Orthorhombic Hf3Co4Ni2Si6 from first principles

The starting structure is that of Co2HfSi2 (I4/mmm), with 1/3 of the Co replaced by Ni in one ordered arrangement.

PBEsol: plane-wave DFT (GPAW), gave the structure
SevenNet-0: machine-learned potential, relaxed for itself

Computing times, on virtual CPUs of a shared server
Method | k-points | One run
PBEsol (GPAW) | 8×8×8 | 12 min on 8 CPUs
revTPSS (VASP) | 8×8×8 | not given
SevenNet-0 | n/a | under 1 s on 1 CPU
One run is the wall time to compute the 15-atom cell from scratch, at fixed geometry with those k-points, plus any analysis of its bands, orbitals and charges, which differs between methods.

The density of states is a broadened average over interpolated bands, and can be 20% or more from the value at the Fermi level itself. The properties listed below are for a state with no moment on Co or Ni. The k-mesh alone can make changes of about 3% in the density of states, so its trend here is hardly resolved.

{"space_group": "F222 (No. 22)", "abc_angstrom": [5.231, 9.619, 15.669], "angles": [90, 90, 90], "sites": [["Si", "16k", 0.0018, 0.1201, 0.167], ["Si", "8f", 0, 0.3811, 0], ["Co", "8h", 0.25, 0.25, 0.0832], ["Co", "4d", 0.25, 0.25, 0.75], ["Co", "4c", 0.25, 0.25, 0.25], ["Ni", "8h", 0.25, 0.25, 0.583], ["Hf", "8g", 0, 0, 0.3327], ["Hf", "4a", 0, 0, 0]]}

Method | Formation energy (eV/atom) | Volume per atom (Å³) | Bulk modulus (GPa) | Density of states within 0.4 eV of E_F (states/eV per atom)
PBEsol | −0.808 | 13.14 | n/a | 0.63
SevenNet-0 | −0.791 | 13.49 | 175 | n/a

It has no band gap in PBEsol.

At 0 K, SevenNet-0 finds no imaginary vibration in a supercell of 60 atoms.